Relaxed structures: TaNbN2

In TaNbN2, one N atom in 16 (next to 4 Nb and 2 Ta) was replaced by C, O or P. All runs used one cell of 32 atoms, in which the atoms and the lattice relaxed.

TaNbN2 (Pmm2), relaxed in PBEsol (VASP):
{"group": "Pmm2", "cell": {"a": 2.865, "b": 2.931, "c": 5.075}, "sites": [["N", "1a", 0, 0, 0.3367], ["N", "1b", 0, 0.5, 0.83], ["Nb", "1c", 0.5, 0, 0.9991], ["Ta", "1d", 0.5, 0.5, 0.5008]]}

C substituting for N (next to 4 Nb and 2 Ta) in TaNbN2 (Pmm2), 1 in 16, relaxed in PBEsol (VASP):
{"group": "Fmm2", "cell": {"a": 11.448, "b": 11.738, "c": 10.173}, "sites": [["C", "4a", 0, 0, 0.2092], ["N", "4a", 0, 0, 0.7103], ["N", "8b", 0.25, 0.25, 0.2108], ["N", "8c", 0, 0.1253, 0.4576], ["N", "8c", 0, 0.1253, 0.9559], ["N", "8c", 0, 0.2495, 0.71], ["N", "8d", 0.2494, 0, 0.7101], ["N", "16e", 0.2499, 0.1252, 0.9562], ["Nb", "16e", 0.1248, 0.1251, 0.1253], ["Nb", "16e", 0.125, 0.1249, 0.6257], ["Ta", "8d", 0.1246, 0, 0.3745], ["Ta", "8d", 0.125, 0, 0.8747], ["Ta", "16e", 0.125, 0.2498, 0.3745]]}

O substituting for N (next to 4 Nb and 2 Ta) in TaNbN2 (Pmm2), 1 in 16, relaxed in PBEsol (VASP):
{"group": "Fmm2", "cell": {"a": 11.476, "b": 11.712, "c": 10.152}, "sites": [["N", "4a", 0, 0, 0.71], ["N", "8b", 0.25, 0.25, 0.2093], ["N", "8c", 0, 0.1242, 0.4558], ["N", "8c", 0, 0.1251, 0.9576], ["N", "8c", 0, 0.2494, 0.2096], ["N", "8d", 0.25, 0, 0.2101], ["N", "16e", 0.2499, 0.1251, 0.957], ["Nb", "16e", 0.1249, 0.1249, 0.6254], ["Nb", "16e", 0.1262, 0.126, 0.1248], ["O", "4a", 0, 0, 0.2103], ["Ta", "8d", 0.1248, 0, 0.8747], ["Ta", "8d", 0.1265, 0, 0.3761], ["Ta", "16e", 0.1249, 0.2499, 0.3744]]}

P substituting for N (next to 4 Nb and 2 Ta) in TaNbN2 (Pmm2), 1 in 16, relaxed in PBEsol (VASP):
{"group": "Fmm2", "cell": {"a": 11.565, "b": 11.847, "c": 10.244}, "sites": [["N", "4a", 0, 0, 0.7122], ["N", "8b", 0.25, 0.25, 0.2118], ["N", "8c", 0, 0.1243, 0.459], ["N", "8c", 0, 0.128, 0.955], ["N", "8c", 0, 0.2486, 0.7087], ["N", "8d", 0.2469, 0, 0.711], ["N", "16e", 0.2494, 0.1265, 0.9553], ["Nb", "16e", 0.1242, 0.1241, 0.627], ["Nb", "16e", 0.1297, 0.1317, 0.121], ["P", "4a", 0, 0, 0.2067], ["Ta", "8d", 0.124, 0, 0.8752], ["Ta", "8d", 0.1295, 0, 0.383], ["Ta", "16e", 0.1245, 0.2487, 0.3735]]}
